Relaxed structures: C8H10

Hydrostatic pressure was applied to C8H10. The atoms and the lattice relaxed at each pressure.

C8H10 (P21/c), relaxed in HSE06+D3 (VASP):
{"group": "P2_1/c", "cell": {"a": 5.49, "b": 14.64, "c": 8.731, "beta": 116.43}, "sites": [["C", "4e", 0.0196, 0.6169, 0.9147], ["C", "4e", 0.0458, 0.6775, 0.6663], ["C", "4e", 0.1604, 0.6647, 0.8419], ["C", "4e", 0.1855, 0.0955, 0.21], ["C", "4e", 0.2118, 0.1433, 0.9402], ["C", "4e", 0.2379, 0.0834, 0.6893], ["C", "4e", 0.3314, 0.1534, 0.1312], ["C", "4e", 0.3523, 0.0969, 0.8648], ["H", "4e", 0.0245, 0.6181, 0.3344], ["H", "4e", 0.1082, 0.6065, 0.0515], ["H", "4e", 0.1585, 0.7143, 0.6109], ["H", "4e", 0.1809, 0.0234, 0.177], ["H", "4e", 0.2849, 0.1013, 0.3492], ["H", "4e", 0.3239, 0.225, 0.1647], ["H", "4e", 0.3514, 0.047, 0.634], ["H", "4e", 0.3607, 0.6921, 0.9222], ["H", "4e", 0.4461, 0.5706, 0.5551], ["H", "4e", 0.4539, 0.6341, 0.3133]]}

C8H10 (P21/c), relaxed in rVV10 (our DFT code):
{"group": "P2_1/c", "cell": {"a": 5.436, "b": 14.432, "c": 8.681, "beta": 116.39}, "sites": [["C", "4e", 0.0232, 0.6167, 0.9192], ["C", "4e", 0.0498, 0.6787, 0.6674], ["C", "4e", 0.1667, 0.6655, 0.8454], ["C", "4e", 0.1881, 0.0945, 0.2141], ["C", "4e", 0.213, 0.144, 0.9402], ["C", "4e", 0.2391, 0.0825, 0.6859], ["C", "4e", 0.3347, 0.1546, 0.1336], ["C", "4e", 0.356, 0.0966, 0.8638], ["H", "4e", 0.0269, 0.6162, 0.3327], ["H", "4e", 0.1133, 0.606, 0.0577], ["H", "4e", 0.1643, 0.716, 0.6109], ["H", "4e", 0.1885, 0.0208, 0.1822], ["H", "4e", 0.2873, 0.1014, 0.3548], ["H", "4e", 0.3242, 0.2276, 0.1672], ["H", "4e", 0.3541, 0.0454, 0.6296], ["H", "4e", 0.3704, 0.6933, 0.9265], ["H", "4e", 0.4386, 0.57, 0.5552], ["H", "4e", 0.4464, 0.6358, 0.3101]]}

C8H10 (P21/c), relaxed in r2SCAN+D3(BJ) (our DFT code):
{"group": "P2_1/c", "cell": {"a": 5.425, "b": 14.416, "c": 8.663, "beta": 116.05}, "sites": [["C", "4e", 0.0201, 0.6166, 0.9165], ["C", "4e", 0.0472, 0.6787, 0.6661], ["C", "4e", 0.1625, 0.6655, 0.8428], ["C", "4e", 0.1859, 0.0947, 0.2117], ["C", "4e", 0.2134, 0.144, 0.9403], ["C", "4e", 0.2399, 0.0824, 0.6876], ["C", "4e", 0.3334, 0.1545, 0.1324], ["C", "4e", 0.3555, 0.0965, 0.8641], ["H", "4e", 0.0266, 0.617, 0.3339], ["H", "4e", 0.109, 0.6059, 0.0539], ["H", "4e", 0.1607, 0.7161, 0.6096], ["H", "4e", 0.1842, 0.0216, 0.1784], ["H", "4e", 0.284, 0.1008, 0.3514], ["H", "4e", 0.3226, 0.227, 0.1661], ["H", "4e", 0.3543, 0.0452, 0.6315], ["H", "4e", 0.3643, 0.6934, 0.9231], ["H", "4e", 0.441, 0.57, 0.5557], ["H", "4e", 0.4496, 0.6356, 0.3121]]}

C8H10 (P21/c), at 1 GPa, relaxed in HSE06+D3 (VASP):
{"group": "P2_1/c", "cell": {"a": 5.348, "b": 14.103, "c": 8.581, "beta": 116.5}, "sites": [["C", "4e", 0.0137, 0.6164, 0.9191], ["C", "4e", 0.0437, 0.6789, 0.6674], ["C", "4e", 0.1596, 0.6659, 0.846], ["C", "4e", 0.1833, 0.095, 0.213], ["C", "4e", 0.2206, 0.1435, 0.9417], ["C", "4e", 0.2505, 0.0819, 0.6874], ["C", "4e", 0.3411, 0.153, 0.136], ["C", "4e", 0.3666, 0.096, 0.8658], ["H", "4e", 0.0284, 0.6219, 0.3311], ["H", "4e", 0.1033, 0.6055, 0.0581], ["H", "4e", 0.1607, 0.7165, 0.6116], ["H", "4e", 0.168, 0.0204, 0.1759], ["H", "4e", 0.2859, 0.0991, 0.3548], ["H", "4e", 0.3402, 0.2273, 0.1717], ["H", "4e", 0.3647, 0.6944, 0.9285], ["H", "4e", 0.368, 0.0444, 0.6317], ["H", "4e", 0.4263, 0.569, 0.5521], ["H", "4e", 0.4408, 0.6304, 0.307]]}

C8H10 (P21/c), at 1 GPa, relaxed in rVV10 (our DFT code):
{"group": "P2_1/c", "cell": {"a": 5.305, "b": 13.984, "c": 8.555, "beta": 116.4}, "sites": [["C", "4e", 0.0214, 0.6166, 0.923], ["C", "4e", 0.0515, 0.6801, 0.6684], ["C", "4e", 0.1695, 0.6668, 0.8489], ["C", "4e", 0.1843, 0.0933, 0.2165], ["C", "4e", 0.2174, 0.1444, 0.9413], ["C", "4e", 0.247, 0.0814, 0.6842], ["C", "4e", 0.3404, 0.1542, 0.1375], ["C", "4e", 0.3654, 0.096, 0.8644], ["H", "4e", 0.0327, 0.6188, 0.3288], ["H", "4e", 0.1123, 0.6056, 0.0633], ["H", "4e", 0.1702, 0.718, 0.6116], ["H", "4e", 0.1752, 0.0176, 0.1801], ["H", "4e", 0.2878, 0.0983, 0.3594], ["H", "4e", 0.3349, 0.2294, 0.1736], ["H", "4e", 0.3659, 0.0433, 0.6277], ["H", "4e", 0.3779, 0.6955, 0.9318], ["H", "4e", 0.4243, 0.5688, 0.553], ["H", "4e", 0.4371, 0.6328, 0.3053]]}

C8H10 (P21/c), at 1 GPa, relaxed in r2SCAN+D3(BJ) (our DFT code):
{"group": "P2_1/c", "cell": {"a": 5.285, "b": 13.882, "c": 8.535, "beta": 116.14}, "sites": [["C", "4e", 0.0121, 0.616, 0.9194], ["C", "4e", 0.0438, 0.6798, 0.6664], ["C", "4e", 0.16, 0.6665, 0.8458], ["C", "4e", 0.1817, 0.0944, 0.2142], ["C", "4e", 0.2234, 0.144, 0.9425], ["C", "4e", 0.2547, 0.0808, 0.687], ["C", "4e", 0.3443, 0.1534, 0.1376], ["C", "4e", 0.3716, 0.0955, 0.866], ["H", "4e", 0.031, 0.6227, 0.3301], ["H", "4e", 0.1017, 0.6049, 0.0588], ["H", "4e", 0.1624, 0.7178, 0.6098], ["H", "4e", 0.1648, 0.0189, 0.1758], ["H", "4e", 0.2839, 0.0981, 0.3563], ["H", "4e", 0.3436, 0.2288, 0.1742], ["H", "4e", 0.3669, 0.6954, 0.9282], ["H", "4e", 0.3736, 0.0425, 0.6309], ["H", "4e", 0.4196, 0.5681, 0.5519], ["H", "4e", 0.4362, 0.6299, 0.3056]]}

C8H10 (P21/c), at 2 GPa, relaxed in HSE06+D3 (VASP):
{"group": "P2_1/c", "cell": {"a": 5.245, "b": 13.786, "c": 8.481, "beta": 116.51}, "sites": [["C", "4e", 0.013, 0.6166, 0.922], ["C", "4e", 0.0454, 0.68, 0.6679], ["C", "4e", 0.1624, 0.6669, 0.8486], ["C", "4e", 0.1815, 0.0939, 0.2151], ["C", "4e", 0.2238, 0.1438, 0.9426], ["C", "4e", 0.2561, 0.0813, 0.6859], ["C", "4e", 0.3456, 0.1527, 0.139], ["C", "4e", 0.3737, 0.0956, 0.8662], ["H", "4e", 0.0321, 0.623, 0.3285], ["H", "4e", 0.1034, 0.6056, 0.0625], ["H", "4e", 0.1608, 0.018, 0.1752], ["H", "4e", 0.1654, 0.7179, 0.6116], ["H", "4e", 0.2865, 0.0967, 0.3585], ["H", "4e", 0.3476, 0.2285, 0.1766], ["H", "4e", 0.3714, 0.6961, 0.9324], ["H", "4e", 0.3765, 0.0432, 0.6298], ["H", "4e", 0.4154, 0.568, 0.5505], ["H", "4e", 0.4333, 0.6285, 0.3034]]}

C8H10 (P21/c), at 2 GPa, relaxed in rVV10 (our DFT code):
{"group": "P2_1/c", "cell": {"a": 5.223, "b": 13.68, "c": 8.48, "beta": 116.51}, "sites": [["C", "4e", 0.0158, 0.616, 0.9244], ["C", "4e", 0.0493, 0.6809, 0.6688], ["C", "4e", 0.1676, 0.6673, 0.8509], ["C", "4e", 0.182, 0.0933, 0.2177], ["C", "4e", 0.2237, 0.1446, 0.9428], ["C", "4e", 0.2567, 0.0804, 0.6846], ["C", "4e", 0.3466, 0.1539, 0.1407], ["C", "4e", 0.3757, 0.0954, 0.8663], ["H", "4e", 0.0352, 0.6222, 0.3269], ["H", "4e", 0.1069, 0.6046, 0.0658], ["H", "4e", 0.1643, 0.0163, 0.1779], ["H", "4e", 0.1712, 0.7193, 0.6123], ["H", "4e", 0.2879, 0.0966, 0.3621], ["H", "4e", 0.3459, 0.2308, 0.1783], ["H", "4e", 0.3786, 0.0416, 0.6284], ["H", "4e", 0.3791, 0.6966, 0.9356], ["H", "4e", 0.4107, 0.5679, 0.5496], ["H", "4e", 0.429, 0.6302, 0.301]]}

C8H10 (P21/c), at 2 GPa, relaxed in r2SCAN+D3(BJ) (our DFT code):
{"group": "P2_1/c", "cell": {"a": 5.194, "b": 13.594, "c": 8.443, "beta": 116.25}, "sites": [["C", "4e", 0.0118, 0.616, 0.9225], ["C", "4e", 0.0453, 0.681, 0.6673], ["C", "4e", 0.1629, 0.6675, 0.8487], ["C", "4e", 0.1808, 0.0935, 0.2163], ["C", "4e", 0.2265, 0.1443, 0.9433], ["C", "4e", 0.2595, 0.08, 0.6856], ["C", "4e", 0.3486, 0.1533, 0.1405], ["C", "4e", 0.378, 0.0949, 0.8665], ["H", "4e", 0.0343, 0.6236, 0.328], ["H", "4e", 0.1023, 0.6047, 0.0633], ["H", "4e", 0.16, 0.0166, 0.176], ["H", "4e", 0.1666, 0.7194, 0.6105], ["H", "4e", 0.2853, 0.0965, 0.3601], ["H", "4e", 0.35, 0.2301, 0.1786], ["H", "4e", 0.3732, 0.6971, 0.9327], ["H", "4e", 0.3809, 0.041, 0.6293], ["H", "4e", 0.4095, 0.5671, 0.5501], ["H", "4e", 0.4289, 0.6285, 0.3019]]}

C8H10 (P21/c), at 3 GPa, relaxed in HSE06+D3 (VASP):
{"group": "P2_1/c", "cell": {"a": 5.173, "b": 13.533, "c": 8.404, "beta": 116.54}, "sites": [["C", "4e", 0.0116, 0.6164, 0.9244], ["C", "4e", 0.0464, 0.681, 0.669], ["C", "4e", 0.164, 0.6677, 0.8512], ["C", "4e", 0.1792, 0.0934, 0.2161], ["C", "4e", 0.2262, 0.1443, 0.9429], ["C", "4e", 0.2609, 0.0805, 0.6849], ["C", "4e", 0.3483, 0.1528, 0.141], ["C", "4e", 0.3792, 0.0953, 0.8666], ["H", "4e", 0.0352, 0.6249, 0.3265], ["H", "4e", 0.102, 0.6053, 0.0661], ["H", "4e", 0.1531, 0.0165, 0.1734], ["H", "4e", 0.1688, 0.7194, 0.6126], ["H", "4e", 0.2865, 0.0949, 0.3608], ["H", "4e", 0.3526, 0.2299, 0.1799], ["H", "4e", 0.3755, 0.6974, 0.9364], ["H", "4e", 0.3835, 0.0416, 0.6288], ["H", "4e", 0.4069, 0.5675, 0.5489], ["H", "4e", 0.4285, 0.6273, 0.3009]]}

C8H10 (P21/c), at 3 GPa, relaxed in rVV10 (our DFT code):
{"group": "P2_1/c", "cell": {"a": 5.16, "b": 13.454, "c": 8.419, "beta": 116.57}, "sites": [["C", "4e", 0.0127, 0.6161, 0.9261], ["C", "4e", 0.0482, 0.6815, 0.6691], ["C", "4e", 0.167, 0.668, 0.8525], ["C", "4e", 0.1808, 0.0927, 0.2187], ["C", "4e", 0.228, 0.1446, 0.9436], ["C", "4e", 0.263, 0.0799, 0.684], ["C", "4e", 0.3514, 0.1532, 0.1429], ["C", "4e", 0.3829, 0.095, 0.8668], ["H", "4e", 0.0363, 0.6242, 0.325], ["H", "4e", 0.1041, 0.6047, 0.0684], ["H", "4e", 0.1562, 0.0148, 0.1762], ["H", "4e", 0.1723, 0.7199, 0.6123], ["H", "4e", 0.289, 0.0947, 0.3642], ["H", "4e", 0.3551, 0.2312, 0.1822], ["H", "4e", 0.381, 0.6978, 0.9382], ["H", "4e", 0.3867, 0.0407, 0.6274], ["H", "4e", 0.4011, 0.567, 0.5482], ["H", "4e", 0.423, 0.6275, 0.2984]]}

C8H10 (P21/c), at 3 GPa, relaxed in r2SCAN+D3(BJ) (our DFT code):
{"group": "P2_1/c", "cell": {"a": 5.127, "b": 13.368, "c": 8.376, "beta": 116.31}, "sites": [["C", "4e", 0.0105, 0.6159, 0.9248], ["C", "4e", 0.0461, 0.6816, 0.6683], ["C", "4e", 0.1643, 0.6681, 0.8511], ["C", "4e", 0.1787, 0.093, 0.2172], ["C", "4e", 0.229, 0.1445, 0.9437], ["C", "4e", 0.2642, 0.0793, 0.6846], ["C", "4e", 0.3516, 0.1531, 0.1423], ["C", "4e", 0.3835, 0.0945, 0.8668], ["H", "4e", 0.0371, 0.6251, 0.3268], ["H", "4e", 0.1012, 0.6045, 0.0666], ["H", "4e", 0.1534, 0.0151, 0.1749], ["H", "4e", 0.1698, 0.7204, 0.6113], ["H", "4e", 0.2849, 0.095, 0.3621], ["H", "4e", 0.3557, 0.2311, 0.1817], ["H", "4e", 0.3772, 0.6982, 0.9362], ["H", "4e", 0.3876, 0.0398, 0.6281], ["H", "4e", 0.4015, 0.5663, 0.5488], ["H", "4e", 0.4241, 0.6269, 0.2996]]}

C8H10 (P21/c), at 4 GPa, relaxed in HSE06+D3 (VASP):
{"group": "P2_1/c", "cell": {"a": 5.113, "b": 13.325, "c": 8.343, "beta": 116.52}, "sites": [["C", "4e", 0.011, 0.6163, 0.9262], ["C", "4e", 0.0476, 0.6816, 0.6695], ["C", "4e", 0.1658, 0.6682, 0.8528], ["C", "4e", 0.178, 0.093, 0.2174], ["C", "4e", 0.2281, 0.1445, 0.9433], ["C", "4e", 0.2644, 0.0799, 0.6839], ["C", "4e", 0.3508, 0.1528, 0.1425], ["C", "4e", 0.3835, 0.0949, 0.8668], ["H", "4e", 0.0375, 0.6257, 0.3251], ["H", "4e", 0.1017, 0.6051, 0.0688], ["H", "4e", 0.1492, 0.0151, 0.1737], ["H", "4e", 0.172, 0.7203, 0.6127], ["H", "4e", 0.2866, 0.0941, 0.3631], ["H", "4e", 0.3568, 0.231, 0.1824], ["H", "4e", 0.3795, 0.6984, 0.9388], ["H", "4e", 0.3887, 0.0406, 0.6276], ["H", "4e", 0.4004, 0.5667, 0.548], ["H", "4e", 0.4243, 0.6262, 0.2991]]}

C8H10 (P21/c), at 4 GPa, relaxed in rVV10 (our DFT code):
{"group": "P2_1/c", "cell": {"a": 5.108, "b": 13.274, "c": 8.365, "beta": 116.59}, "sites": [["C", "4e", 0.0119, 0.6161, 0.9282], ["C", "4e", 0.0494, 0.6821, 0.6703], ["C", "4e", 0.1685, 0.6686, 0.8548], ["C", "4e", 0.1784, 0.0921, 0.2186], ["C", "4e", 0.2294, 0.1449, 0.9434], ["C", "4e", 0.2663, 0.0795, 0.6828], ["C", "4e", 0.3529, 0.153, 0.1437], ["C", "4e", 0.3866, 0.0948, 0.8666], ["H", "4e", 0.0392, 0.6251, 0.3246], ["H", "4e", 0.1033, 0.6046, 0.0713], ["H", "4e", 0.1503, 0.0134, 0.1742], ["H", "4e", 0.1754, 0.7207, 0.6134], ["H", "4e", 0.288, 0.0931, 0.3651], ["H", "4e", 0.3584, 0.232, 0.1842], ["H", "4e", 0.3845, 0.6986, 0.9415], ["H", "4e", 0.3917, 0.0399, 0.6262], ["H", "4e", 0.3954, 0.5665, 0.5475], ["H", "4e", 0.4202, 0.6262, 0.2972]]}

C8H10 (P21/c), at 4 GPa, relaxed in r2SCAN+D3(BJ) (our DFT code):
{"group": "P2_1/c", "cell": {"a": 5.073, "b": 13.187, "c": 8.321, "beta": 116.36}, "sites": [["C", "4e", 0.0099, 0.6158, 0.9267], ["C", "4e", 0.0473, 0.6823, 0.6691], ["C", "4e", 0.166, 0.6687, 0.8531], ["C", "4e", 0.1769, 0.0925, 0.2178], ["C", "4e", 0.2306, 0.1447, 0.9438], ["C", "4e", 0.2675, 0.0788, 0.6836], ["C", "4e", 0.3535, 0.1529, 0.1436], ["C", "4e", 0.3874, 0.0942, 0.8669], ["H", "4e", 0.0398, 0.626, 0.326], ["H", "4e", 0.1009, 0.6044, 0.0693], ["H", "4e", 0.1482, 0.0138, 0.1739], ["H", "4e", 0.1729, 0.7212, 0.612], ["H", "4e", 0.2843, 0.0938, 0.3636], ["H", "4e", 0.3594, 0.2318, 0.1841], ["H", "4e", 0.3811, 0.6991, 0.9392], ["H", "4e", 0.3925, 0.0389, 0.6271], ["H", "4e", 0.3954, 0.5656, 0.5478], ["H", "4e", 0.4206, 0.6257, 0.2978]]}
